La3Ni3Bi4 (I-43d)

The starting structure is Materials Project mp-1211407.

Method
VASP relaxed the atoms and the lattice in PBE, with PBE PAW potentials (Ni_pv, La, Bi), a 520 eV cutoff, Gaussian smearing of 0.1 eV and 4×4×4 k-points along the computed cell's own vectors. The spins are collinear and spin–orbit coupling is left out, so no moment has an orbital part. An atom's moment is the part within a sphere round it, so the atoms' moments needn't add up to the cell's.

Computing times, on virtual CPUs of a shared server
Method | k-points | Work | Runs | Total CPU time
PBE (VASP) | 4×4×4 | 1 cell of 20 atoms, relaxed | 4 | 8.2 h
A total includes any relaxation, mostly from another method's geometry, and further runs for band edges, spin states, other properties or references, whose cells and meshes can differ.

The PBE formation energy is against the pure elements, each relaxed by the same method, and has no fitted corrections. In a test on known compounds, such values lay typically 0.05 eV per atom from measured enthalpies, and over 0.18 in one case of ten. It doesn't show whether the crystal is stable against other compounds.

Structure
The crystal is cubic (I-43d). Its 20-atom cell in JSON:
{"lattice_angstrom": [[-4.9875, 4.9875, 4.9875], [4.9875, -4.9875, 4.9875], [4.9875, 4.9875, -4.9875]], "species": ["Ni", "Ni", "Ni", "Ni", "Ni", "Ni", "La", "La", "La", "La", "La", "La", "Bi", "Bi", "Bi", "Bi", "Bi", "Bi", "Bi", "Bi"], "fractional": [[0.625, 0.375, 0.25], [0.875, 0.125, 0.75], [0.375, 0.25, 0.625], [0.125, 0.75, 0.875], [0.25, 0.625, 0.375], [0.75, 0.875, 0.125], [0.125, 0.875, 0.25], [0.375, 0.625, 0.75], [0.875, 0.25, 0.125], [0.625, 0.75, 0.375], [0.25, 0.125, 0.875], [0.75, 0.375, 0.625], [0.345, 0.345, 0.345], [0.155, 0.5, 0.0], [0.0, 0.155, 0.5], [0.845, 0.845, 0.845], [0.5, 0.0, 0.155], [0.655, 0.5, 0.0], [0.5, 0.0, 0.655], [0.0, 0.655, 0.5]]}

Spin moments in μB, in the same order of atoms:
PBE: 0.00 0.00 0.00 0.00 0.00 0.00 0.00 0.00 0.00 0.00 0.00 0.00 0.00 0.00 0.00 0.00 0.00 0.00 0.00 0.00

Results
Net spin moment of the 20-atom cell: PBE gives 0.00 μB
Formation energy: PBE gives −0.647 eV/atom
Volume: PBE gives 24.81 Å³ per atom

In PBE the state given has no atom with a moment of 0.1 μB or more, and no gap or one of under 0.1 eV. Its spins started with sizes of 1.5 μB on Ni. The crystal was first relaxed from a start with parallel spins, and two other patterns of signs were then tried at that geometry. Both ended with much the same moments as the first. An order that wasn't tried may lie lower. The relaxation kept the symmetry of the atoms and their starting spins. Any distortions of under 0.02 Å were then averaged out.